Relaxed structures: SiC

In SiC, every Si atom was replaced by Sn or Ta. Each began in the structure of SiC, and the atoms and the lattice relaxed within its symmetry.

SnC (P3m1), relaxed in PBE (VASP):
{"group": "P3m1", "cell": {"a": 3.595, "c": 29.379}, "sites": [["C", "1a", 0, 0, 0.2749], ["C", "1a", 0, 0, 0.4749], ["C", "1a", 0, 0, 0.6749], ["C", "1a", 0, 0, 0.875], ["C", "1b", "1/3", "2/3", 0.0751], ["C", "1b", "1/3", "2/3", 0.3751], ["C", "1b", "1/3", "2/3", 0.7751], ["C", "1c", "2/3", "1/3", 0.175], ["C", "1c", "2/3", "1/3", 0.5751], ["C", "1c", "2/3", "1/3", 0.9749], ["Sn", "1a", 0, 0, 0.2], ["Sn", "1a", 0, 0, 0.4], ["Sn", "1a", 0, 0, 0.6], ["Sn", "1a", 0, 0, 0.8], ["Sn", "1b", "1/3", "2/3", 0.3], ["Sn", "1b", "1/3", "2/3", 0.7], ["Sn", "1b", "1/3", "2/3", 0], ["Sn", "1c", "2/3", "1/3", 0.1], ["Sn", "1c", "2/3", "1/3", 0.5], ["Sn", "1c", "2/3", "1/3", 0.8999]]}
